Crystal record: TmMn6Al6 (Immm)

The starting structure is Materials Project mp-1216785.

VASP relaxed the atoms and the lattice in PBE, with PBE PAW potentials (Al, Mn_pv, Tm_3), a 520 eV cutoff, Gaussian smearing of 0.1 eV and 5×3×3 k-points along the computed cell's own vectors. The spins are collinear and spin–orbit coupling is left out, so no moment has an orbital part. An atom's moment is the part within a sphere round it, so the atoms' moments needn't add up to the cell's. In a test, such moments on V to Ni lay typically 0.2 to 0.4 μB from measured ordered moments. In a test, a search of spin orders like the one below ended with antiparallel spins for three in four known antiferromagnets, and with parallel ones for seven in eight ferromagnets.

Computing times, on virtual CPUs of a shared server
Method | k-points | Work | Runs | Total CPU time
PBE (VASP) | 5×3×3 | 1 cell of 26 atoms, relaxed | 11 | 25 h
A total includes any relaxation, mostly from another method's geometry, and further runs for band edges, spin states, other properties or references, whose cells and meshes can differ.

The 4f electrons of Tm are frozen in the core, as in Tm³⁺, so no computed moment includes theirs. By Hund's rules the free ion has 7 μB, from spin and orbit together, and a crystal's field can lower that. The PBE formation energy is against the pure elements, each relaxed by the same method, and has no fitted corrections. In a test on known compounds, such values lay typically 0.05 eV per atom from measured enthalpies, and over 0.18 in one case of ten. It doesn't show whether the crystal is stable against other compounds.

The crystal is orthorhombic (Immm). Its 26-atom cell in JSON:
{"lattice_angstrom": [[-5.1057, 0.0, 0.0], [0.0, 0.0, 8.4852], [0.0, 8.6461, 0.0]], "species": ["Al", "Al", "Al", "Al", "Al", "Al", "Al", "Al", "Al", "Al", "Al", "Al", "Mn", "Mn", "Mn", "Mn", "Mn", "Mn", "Mn", "Mn", "Mn", "Mn", "Mn", "Mn", "Tm", "Tm"], "fractional": [[0.0, 0.3445, 0.0], [0.0, 0.6555, 0.0], [0.0, 0.0, 0.6635], [0.0, 0.0, 0.3365], [0.0, 0.3066, 0.5], [0.5, 0.1934, 0.0], [0.5, 0.8445, 0.5], [0.5, 0.1555, 0.5], [0.5, 0.5, 0.1635], [0.5, 0.5, 0.8365], [0.5, 0.8066, 0.0], [0.0, 0.6934, 0.5], [0.25, 0.25, 0.25], [0.75, 0.25, 0.25], [0.75, 0.75, 0.25], [0.75, 0.25, 0.75], [0.5, 0.0, 0.2423], [0.0, 0.5, 0.2577], [0.75, 0.75, 0.75], [0.25, 0.75, 0.75], [0.25, 0.25, 0.75], [0.25, 0.75, 0.25], [0.0, 0.5, 0.7423], [0.5, 0.0, 0.7577], [0.0, 0.0, 0.0], [0.5, 0.5, 0.5]]}

Spin moments in μB, without the 4f electrons of Tm, in the same order of atoms:
PBE: 0.00 0.00 0.03 −0.03 0.00 0.00 0.00 0.00 −0.03 0.03 0.00 0.00 1.82 1.82 1.82 −1.82 −1.53 −1.53 −1.82 −1.82 −1.82 1.82 1.53 1.53 0.00 0.00

Property | Method and value
Net spin moment of the 26-atom cell, without the 4f electrons of Tm | PBE gives 0.00 μB
Formation energy | PBE gives −0.253 eV/atom
Volume | PBE gives 14.41 Å³ per atom

In PBE the state given has antiparallel spins that cancel, and no gap or one of under 0.1 eV. Its spins started with sizes of 4 μB on Mn. The cell was doubled to hold this order. The crystal was first relaxed from a start with parallel spins, and two other patterns of signs were then tried at that geometry. The lower lay 2 meV per atom of Mn below the first state, so it was relaxed in its turn and is the one given. The first had antiparallel spins that don't cancel, with a net moment of 8.89 μB for this cell. So small a difference leaves the true order open. The relaxation kept the symmetry of the atoms and their starting spins. Any distortions of under 0.02 Å were then averaged out.